Tetragonal Sr2CrCoO6 from first principles

Sr2CrCoO6 was built from Sr2MnCoO6 (Cmmm; itself made from SrCoO3 by substitution) by replacing Mn by Cr.

The geometry is from PBEsol (VASP, 520 eV cutoff) under symmetry constraints. Values from the machine-learned potential SevenNet-0 follow a separate relaxation.

Computing times, on virtual CPUs of a shared server
Method | k-points | One run
PBEsol (VASP) | 6×6×9 | 3.1 min on 4 CPUs
SevenNet-0 | n/a | under 1 s on 1 CPU
One run is the wall time to compute the 10-atom cell from scratch, at fixed geometry with those k-points, plus any analysis of its bands, orbitals and charges, which differs between methods.

A machine-learned potential finds that this structure, once disturbed, distorts and gains at least 20 meV per atom. The density of states is a broadened average over interpolated bands, and can be 20% or more from the value at the Fermi level itself. PBEsol often misses the gap of magnetic compounds like this one. Bulk Sr2CrCoO6 was computed with parallel spins. At its relaxed geometry under PBEsol, one antiparallel start ends about 75 meV per magnetic atom higher, and no other order was tried.

The crystal is tetragonal (P4/mmm). Its primitive cell in extended XYZ format, in Å:
10
Lattice="3.8099 0 3.8099 3.8099 0 -3.8099 0 3.7301 0" pbc="T T T"
O 3.81 0 -1.952
O 3.81 0 1.952
O 5.761 0 0
O 1.858 0 0
O 3.81 1.865 0
O 0 1.865 0
Cr 0 0 0
Co 3.81 0 0
Sr 1.905 1.865 1.905
Sr 1.905 1.865 -1.905

Property | Method and value
Formation energy (eV/atom) | PBEsol gives −2.178
Spin moment per atom (μB) | PBEsol gives 0.30
Volume per atom (Å³) | PBEsol gives 10.83, SevenNet-0 gives 11.76
Density of states at E_F (states/eV per atom) | PBEsol gives 0.65

It has no band gap in PBEsol, and the states at the Fermi level are mainly Cr d, Co d and O p.

At 0 K, SevenNet-0 finds it unstable, with imaginary vibration at the zone centre (down to 281i cm⁻¹).